Relaxed structures: Fe5Al4Si

Biaxial strain was applied to Fe5Al4Si in the (110) plane. Positive strain is tensile. Indices refer to the conventional cell of the ordered crystal (P4/mmm). The atoms and the rest of the lattice relaxed, so that the only stress is the imposed one.

Fe5Al4Si (P4/mmm), -3% biaxial strain in the (110) plane, spin-polarized, relaxed in PBEsol:
{"group": "Cmmm", "cell": {"a": 3.859, "b": 4.049, "c": 13.745}, "sites": [["Al", "4l", 0, 0.5, 0.1013], ["Al", "4l", 0, 0.5, 0.3033], ["Fe", "2a", 0, 0, 0], ["Fe", "4k", 0, 0, 0.2025], ["Fe", "4k", 0, 0, 0.4075], ["Si", "2c", 0, 0.5, 0.5]]}

Fe5Al4Si (P4/mmm), -1.5% biaxial strain in the (110) plane, spin-polarized, relaxed in PBEsol:
{"group": "Cmmm", "cell": {"a": 3.919, "b": 4.014, "c": 13.957}, "sites": [["Al", "4l", 0, 0.5, 0.1015], ["Al", "4l", 0, 0.5, 0.3038], ["Fe", "2a", 0, 0, 0], ["Fe", "4k", 0, 0, 0.2029], ["Fe", "4k", 0, 0, 0.4082], ["Si", "2c", 0, 0.5, 0.5]]}

Fe5Al4Si (P4/mmm), -1.5% biaxial strain in the (110) plane, spin-polarized, relaxed in HSE06 (doubtful):
{"group": "Cmmm", "cell": {"a": 3.84, "b": 3.979, "c": 15.286}, "sites": [["Al", "4l", 0, 0.5, 0.1134], ["Al", "4l", 0, 0.5, 0.3209], ["Fe", "2a", 0, 0, 0], ["Fe", "4k", 0, 0, 0.2158], ["Fe", "4k", 0, 0, 0.4146], ["Si", "2c", 0, 0.5, 0.5]]}

Fe5Al4Si (P4/mmm), +1.5% biaxial strain in the (110) plane, spin-polarized, relaxed in PBEsol:
{"group": "Cmmm", "cell": {"a": 3.944, "b": 4.038, "c": 14.383}, "sites": [["Al", "4l", 0, 0.5, 0.1019], ["Al", "4l", 0, 0.5, 0.3049], ["Fe", "2a", 0, 0, 0], ["Fe", "4k", 0, 0, 0.2036], ["Fe", "4k", 0, 0, 0.4094], ["Si", "2c", 0, 0.5, 0.5]]}

Fe5Al4Si (P4/mmm), +3% biaxial strain in the (110) plane, spin-polarized, relaxed in PBEsol:
{"group": "Cmmm", "cell": {"a": 3.907, "b": 4.098, "c": 14.595}, "sites": [["Al", "4l", 0, 0.5, 0.1021], ["Al", "4l", 0, 0.5, 0.3056], ["Fe", "2a", 0, 0, 0], ["Fe", "4k", 0, 0, 0.2041], ["Fe", "4k", 0, 0, 0.4101], ["Si", "2c", 0, 0.5, 0.5]]}

Fe5Al4Si (P4/mmm), +3% biaxial strain in the (110) plane, other dimensions held, spin-polarized, relaxed in PBEsol:
{"group": "Cmmm", "cell": {"a": 3.979, "b": 4.098, "c": 14.595}, "sites": [["Al", "4l", 0, 0.5, 0.1021], ["Al", "4l", 0, 0.5, 0.3054], ["Fe", "2a", 0, 0, 0], ["Fe", "4k", 0, 0, 0.204], ["Fe", "4k", 0, 0, 0.4102], ["Si", "2c", 0, 0.5, 0.5]]}
